Trigonal LuScNi2Sb2 from first principles

The starting structure is that of ScNiBi (F-43m), with half of the Sc replaced by Lu and Bi replaced by Sb in one ordered arrangement.

How was it computed?
The geometry is from PBEsol (VASP, 500 eV cutoff) under symmetry constraints. Single-point runs followed with r2SCAN (VASP). Values from the machine-learned potential SevenNet-l3i5+D3(BJ) follow a separate relaxation.

Computing times, on virtual CPUs of a shared server
Method | k-points | One run
PBEsol (VASP) | 7×7×7 | 1.7 min on 1 CPU
r2SCAN (VASP) | 7×7×7 | 5.3 min on 2 CPUs
SevenNet-l3i5+D3(BJ) | n/a | under 1 s on 1 CPU
One run is the wall time to compute the 6-atom cell from scratch, at fixed geometry with those k-points, plus any analysis of its bands, orbitals and charges, which differs between methods.

The properties listed below are for a state with no moment on Ni.

What does the calculation predict?
Property | PBEsol | SevenNet-l3i5+D3(BJ) | r2SCAN
Band gap (eV) | 0.23 | n/a | 0.32
Formation energy (eV/atom) | −0.922 | −0.949 | n/a
Volume per atom (Å³) | 19.03 | 19.11 | n/a
Bulk modulus (GPa) | 111 | 121 | n/a
Shear modulus (GPa) | 70 | 41 | n/a
Debye temperature from elasticity (K) | 356 | 277 | n/a
Highest TO phonon at Γ (cm⁻¹) | 250 | 231 | n/a

What is known of its stability?
At 0 K, PBEsol finds no imaginary vibration at the zone centre.

Where are the atoms?
Trigonal, R3m (No. 160, hexagonal axes), with a = 4.320 Å, c = 21.195 Å
Sc 3a (0, 0, 0.7503)
Ni 3a (0, 0, 0.3765), 3a (0, 0, 0.8730)
Sb 3a (0, 0, 0.0018), 3a (0, 0, 0.4984)
Lu 3a (0, 0, 0.2500)